MgIn2Se2Te2 (P1)

This crystal was built from MgGa2Se2Te2 (P1) by replacing Ga by In.

How was it computed?
Our DFT code relaxed the cell in r2SCAN, with our DFT code's soft PAW datasets, plane waves to 500 eV, Gaussian smearing of 0.02 eV. That geometry also served for the hybrid HSE06 (our DFT code). A copy was also relaxed with PBEsol (our DFT code).

Computing times, on virtual CPUs of a shared AMD EPYC server
Method | k-points | One run
r2SCAN (our DFT code) | 5×5×5 | 2.4 min on 1 CPU
PBEsol (our DFT code) | 5×5×5 | 96 s on 1 CPU
r2SCAN+D4 (VASP) | 5×5×5 | not given
HSE06 (our DFT code) | 3×3×3 | 76 s on 1 CPU
DD-RSH-CAM (VASP) | 3×3×3 | not given
One run is the wall time to compute the 7-atom cell from scratch, at fixed geometry with those k-points, plus any analysis of its bands, orbitals and charges, which differs between methods. One run of DD-RSH-CAM (VASP) leaves out the run for its permittivity.

Spin-orbit coupling is left out of the properties listed below, though the crystal holds Te.

Where are the atoms?
The crystal is triclinic (P1). Its primitive cell in POSCAR format:
MgIn2Se2Te2
1.0
6.068 0.0011 -0.0157
-0.0116 6.1743 -0.0086
-2.9788 -2.9385 6.0897
Mg In Se Te
1 2 2 2
Direct
0.0021 0.0034 0.0025
0.2696 0.7746 0.4993
0.5005 0.5353 0.9963
0.3938 0.9105 0.254
0.6389 0.6393 0.7425
0.0915 0.1578 0.724
0.8689 0.3907 0.2759

What is known of its stability?
At 0 K, r2SCAN finds no imaginary vibration at the zone centre.

What does the calculation predict?
Property | Method and value
Band gap (eV) | r2SCAN gives 1.59, HSE06 gives 1.93, PBEsol gives 1.02
Formation energy (eV/atom) | r2SCAN gives −0.775, PBEsol gives −0.566
Volume per atom (Å³) | r2SCAN gives 32.53, PBEsol gives 31.20
Mean static permittivity | r2SCAN gives 9.7
Bulk modulus (GPa) | PBEsol gives 26
Harmonic-mean electron mass (m_e) | r2SCAN gives 0.181, PBEsol gives 0.125

In r2SCAN the gap is direct; the valence edge is mainly Te p and Se p. mBEEF in the program VASP has no result, as its relaxation didn't settle in 14 steps.